Relaxed structures: LiZn3SbO6

In LiZn3SbO6, one Li atom in 4 was replaced by Cd or Pt. All runs used one cell of 44 atoms, in which the atoms and the lattice relaxed.

Cd substituting for Li in LiZn3SbO6 (R-3c), 1 in 4, relaxed in PBEsol (VASP):
{"group": "R32", "cell": {"a": 9.159, "c": 21.832}, "sites": [["Cd", "3a", 0, 0, 0], ["Li", "3b", 0, 0, 0.5], ["Li", "6c", 0, 0, 0.2532], ["O", "18f", 0.095, 0.1982, 0.1855], ["O", "18f", 0.0968, 0.1989, 0.4302], ["O", "18f", 0.0971, 0.204, 0.9237], ["O", "18f", 0.0982, 0.8984, 0.6804], ["Sb", "6c", 0, 0, 0.1312], ["Sb", "6c", 0, 0, 0.3758], ["Zn", "9d", 0, 0.3071, 0], ["Zn", "9e", 0, 0.2881, 0.5], ["Zn", "18f", 0.001, 0.716, 0.2489]]}

Pt substituting for Li in LiZn3SbO6 (R-3c), 1 in 4, spin-polarized, relaxed in PBEsol (VASP):
{"group": "R32", "cell": {"a": 9.094, "c": 21.984}, "sites": [["Li", "3b", 0, 0, 0.5], ["Li", "6c", 0, 0, 0.2537], ["O", "18f", 0.0918, 0.1972, 0.1871], ["O", "18f", 0.094, 0.1978, 0.4302], ["O", "18f", 0.0975, 0.8952, 0.6797], ["O", "18f", 0.1013, 0.2076, 0.9194], ["Pt", "3a", 0, 0, 0], ["Sb", "6c", 0, 0, 0.1323], ["Sb", "6c", 0, 0, 0.3754], ["Zn", "9d", 0, 0.2839, 0], ["Zn", "9e", 0, 0.2906, 0.5], ["Zn", "18f", 0.0055, 0.7191, 0.25]]}
